Eu2Sc2Pt7Si2 (Pbam)

The starting structure is that of Sc4Pt7Si2 (Pbam), with the Sc on one of its sites replaced by Eu.

Method
VASP relaxed the atoms and the lattice in PBE+U, with PBE PAW potentials (Si, Sc_sv, Eu, Pt), a 520 eV cutoff, Gaussian smearing of 0.1 eV, U = 6 eV on Eu f and 4×2×6 k-points along the computed cell's own vectors. The spins are collinear and spin–orbit coupling is left out, so no moment has an orbital part. An atom's moment is the part within a sphere round it, so the atoms' moments needn't add up to the cell's. In a test, a search of spin orders like the one below ended with antiparallel spins for three in four known antiferromagnets, and with parallel ones for seven in eight ferromagnets.

Computing times, on virtual CPUs of a shared Intel Xeon server
Method | k-points | Work | Runs | Total CPU time
PBE+U (VASP) | 4×2×6 | 1 cell of 26 atoms, relaxed | 8 | 62 h
A total includes any relaxation, mostly from another method's geometry, and further runs for band edges, spin states, other properties or references, whose cells and meshes can differ.

The PBE+U formation energy is against the pure elements, each relaxed by the same method, and has no fitted corrections. In a test on known compounds, such values lay typically 0.05 eV per atom from measured enthalpies, and over 0.18 in one case of ten. It doesn't show whether the crystal is stable against other compounds.

Structure
The crystal is orthorhombic, Pbam (No. 55), with a = 6.786 Å, b = 16.673 Å, c = 4.178 Å. These and the sites are of the conventional cell, and the computed one has 26 atoms.

Element | Site | Position | Spin moment in PBE+U (μB)
Si | 4h | 0.3548, 0.1792, 1/2 | −0.01
Sc | 4g | 0.2841, 0.4622, 0 | 0.02
Eu | 4g | 0.0306, 0.2100, 0 | 6.68
Pt | 4g | 0.4112, 0.1084, 0 | 0.00
Pt | 4h | 0.1049, 0.0715, 1/2 | 0.00
Pt | 2d | 0, 1/2, 1/2 | −0.01
Pt | 4h | 0.2124, 0.3422, 1/2 | −0.01

Results
Property | Method and value
Net spin moment of the 26-atom cell | PBE+U gives 28.32 μB
Formation energy | PBE+U gives −0.966 eV/atom
Volume | PBE+U gives 18.18 Å³ per atom

In PBE+U the state given has parallel spins, and no gap or one of under 0.1 eV. Its spins started with sizes of 7 μB on Eu. The crystal was first relaxed from a start with parallel spins, and two other patterns of signs were then tried at that geometry. The first state is the one given. The nearest other had antiparallel spins that cancel, and lay 3 meV per atom of Eu above it. So small a difference leaves the true order open. The relaxation kept the symmetry of the atoms and their starting spins. Any distortions of under 0.02 Å were then averaged out.